Relaxed structures: InGa2Al3P6

One point defect at a time was put into InGa2Al3P6: Ga-on-Al antisite (site 1 of 2); P-on-Al antisite (site 2 of 2); Ga interstitial. The perfect cell has 24 atoms. Its lattice was held, and the atoms relaxed.

InGa2Al3P6 (P-4m2), relaxed in r2SCAN+D3(BJ)-ATM:
{"group": "P-4m2", "cell": {"a": 3.902, "c": 16.58}, "sites": [["Al", "1b", 0.5, 0.5, 0], ["Al", "2f", 0.5, 0.5, 0.3246], ["Ga", "2e", 0, 0, 0.1622], ["In", "1d", 0, 0, 0.5], ["P", "2g", 0, 0.5, 0.0809], ["P", "2g", 0, 0.5, 0.4045], ["P", "2g", 0, 0.5, 0.7565]]}

A neutral Ga-on-Al antisite (site 1 of 2) in InGa2Al3P6 (P-4m2), 24-atom cell, relaxed in r2SCAN:
{"group": "I-42m", "cell": {"a": 5.536, "c": 33.281}, "sites": [["Al", "2b", 0, 0, 0.5], ["Al", "4e", 0, 0, 0.1622], ["Al", "4e", 0, 0, 0.3377], ["Ga", "2a", 0, 0, 0], ["Ga", "8h", 0, 0.5, 0.081], ["In", "4d", 0, 0.5, 0.25], ["P", "8i", 0.2498, 0.2498, 0.9595], ["P", "8i", 0.2498, 0.2498, 0.6217], ["P", "8i", 0.2499, 0.2499, 0.7977]]}

A neutral Ga-on-Al antisite (site 1 of 2) in InGa2Al3P6 (P-4m2), 24-atom cell, relaxed in PBEsol:
{"group": "I-42m", "cell": {"a": 5.527, "c": 33.15}, "sites": [["Al", "2b", 0, 0, 0.5], ["Al", "4e", 0, 0, 0.1623], ["Al", "4e", 0, 0, 0.3376], ["Ga", "2a", 0, 0, 0], ["Ga", "8h", 0, 0.5, 0.081], ["In", "4d", 0, 0.5, 0.25], ["P", "8i", 0.2496, 0.2496, 0.9595], ["P", "8i", 0.2498, 0.2498, 0.6217], ["P", "8i", 0.2499, 0.2499, 0.7976]]}

A neutral Ga-on-Al antisite (site 1 of 2) in InGa2Al3P6 (P-4m2), 24-atom cell, relaxed in r2SCAN+D3(BJ)-ATM:
{"group": "I-42m", "cell": {"a": 5.518, "c": 33.16}, "sites": [["Al", "2b", 0, 0, 0.5], ["Al", "4e", 0, 0, 0.1622], ["Al", "4e", 0, 0, 0.3377], ["Ga", "2a", 0, 0, 0], ["Ga", "8h", 0, 0.5, 0.081], ["In", "4d", 0, 0.5, 0.25], ["P", "8i", 0.2498, 0.2498, 0.9595], ["P", "8i", 0.2498, 0.2498, 0.6216], ["P", "8i", 0.2499, 0.2499, 0.7978]]}

A neutral P-on-Al antisite (site 2 of 2) in InGa2Al3P6 (P-4m2), 24-atom cell, relaxed in r2SCAN:
24
Lattice="3.9143 3.9143 0 -3.9143 3.9143 0 -3.9143 0 16.6407" pbc="T T T"
Al -1.957 1.957 -0.001
Al -1.957 5.872 0.009
P -1.957 3.912 1.359
P 1.957 3.917 1.359
Ga -3.914 3.914 2.709
Ga 0 3.914 2.709
P 0.042 1.957 4.058
P -0.042 5.872 4.058
P -1.957 1.957 5.373
Al -1.957 5.872 5.418
P -1.957 3.925 6.712
P 1.957 3.904 6.712
In -3.914 3.914 8.312
In 0 3.914 8.312
P -3.911 1.957 9.903
P -3.918 5.872 9.903
Al -1.957 1.957 11.244
Al -1.957 5.872 11.233
P -5.872 3.911 12.59
P -1.957 3.917 12.59
Ga -3.914 3.914 13.945
Ga 0 3.914 13.945
P -3.912 1.957 15.3
P -3.917 5.872 15.3

A neutral P-on-Al antisite (site 2 of 2) in InGa2Al3P6 (P-4m2), 24-atom cell, relaxed in PBEsol:
24
Lattice="3.9085 3.9085 0 -3.9085 3.9085 0 -3.9085 0 16.5751" pbc="T T T"
Al -1.954 1.954 0.005
Al -1.954 5.863 0.012
P -1.954 3.909 1.366
P 1.954 3.908 1.366
Ga -3.908 3.908 2.71
Ga 0 3.908 2.71
P 0.031 1.954 4.058
P -0.031 5.863 4.058
P -1.954 1.954 5.348
Al -1.954 5.863 5.405
P -1.954 3.899 6.673
P 1.954 3.918 6.673
In -3.908 3.908 8.269
In 0 3.908 8.269
P -3.907 1.954 9.849
P -3.91 5.863 9.849
Al -1.954 1.954 11.191
Al -1.954 5.863 11.182
P -5.863 3.906 12.538
P -1.954 3.911 12.538
Ga -3.908 3.908 13.889
Ga 0 3.908 13.889
P -3.906 1.954 15.24
P -3.911 5.863 15.24

A neutral P-on-Al antisite (site 2 of 2) in InGa2Al3P6 (P-4m2), 24-atom cell, relaxed in r2SCAN+D3(BJ)-ATM:
24
Lattice="3.9019 3.9019 0 -3.9019 3.9019 0 -3.9019 0 16.5798" pbc="T T T"
Al -1.951 1.951 0.001
Al -1.951 5.853 0.011
P -1.951 3.9 1.358
P 1.951 3.904 1.358
Ga -3.902 3.902 2.703
Ga 0 3.902 2.703
P 0.041 1.951 4.047
P -0.041 5.853 4.047
P -1.951 1.951 5.346
Al -1.951 5.853 5.401
P -1.951 3.905 6.68
P 1.951 3.899 6.68
In -3.902 3.902 8.278
In 0 3.902 8.278
P -3.899 1.951 9.864
P -3.905 5.853 9.864
Al -1.951 1.951 11.202
Al -1.951 5.853 11.191
P -5.853 3.899 12.544
P -1.951 3.905 12.544
Ga -3.902 3.902 13.894
Ga 0 3.902 13.894
P -3.899 1.951 15.245
P -3.905 5.853 15.245

A neutral Ga interstitial in InGa2Al3P6 (P-4m2), 24-atom cell, spin-polarized, relaxed in r2SCAN:
25
Lattice="3.9143 3.9143 0 -3.9143 3.9143 0 -3.9143 0 16.6407" pbc="T T T"
P -2.024 3.914 1.178
P 2.024 3.914 1.178
Ga 0 3.914 2.33
Ga -2.564 3.914 3.48
Ga 2.565 3.914 3.48
P 0 2.095 3.974
P 0 5.733 3.974
Al -1.957 1.957 5.402
Al -1.957 5.872 5.402
P -1.988 3.914 6.755
P 1.987 3.914 6.756
In 0 3.914 8.307
In -3.914 3.914 8.364
P -3.914 1.942 9.9
P -3.914 5.887 9.9
Al -1.957 1.957 11.206
Al -1.957 5.872 11.206
P -5.871 3.914 12.535
P -1.959 3.914 12.534
Ga -3.914 3.914 13.862
Ga 0 3.914 13.866
P -3.914 1.962 15.198
P -3.914 5.867 15.198
Al -1.957 1.957 16.523
Al -1.957 5.872 16.523

A neutral Ga interstitial in InGa2Al3P6 (P-4m2), 24-atom cell, spin-polarized, relaxed in r2SCAN+D3(BJ)-ATM:
25
Lattice="3.9019 3.9019 0 -3.9019 3.9019 0 -3.9019 0 16.5798" pbc="T T T"
P -2.028 3.902 1.174
P 2.027 3.902 1.174
Ga 0 3.902 2.313
Ga -2.553 3.902 3.472
Ga 2.553 3.902 3.472
P 0 2.086 3.954
P 0 5.718 3.954
Al -1.951 1.951 5.38
Al -1.951 5.853 5.38
P -1.98 3.902 6.73
P 1.98 3.902 6.73
In -3.902 3.902 8.332
In 0 3.902 8.278
P -3.902 1.937 9.865
P -3.902 5.867 9.865
Al -1.951 1.951 11.166
Al -1.951 5.853 11.166
P -5.853 3.902 12.49
P -1.951 3.902 12.49
Ga -3.902 3.902 13.811
Ga 0 3.902 13.819
P -3.902 1.958 15.143
P -3.902 5.846 15.143
Al -1.951 1.951 16.463
Al -1.951 5.853 16.463
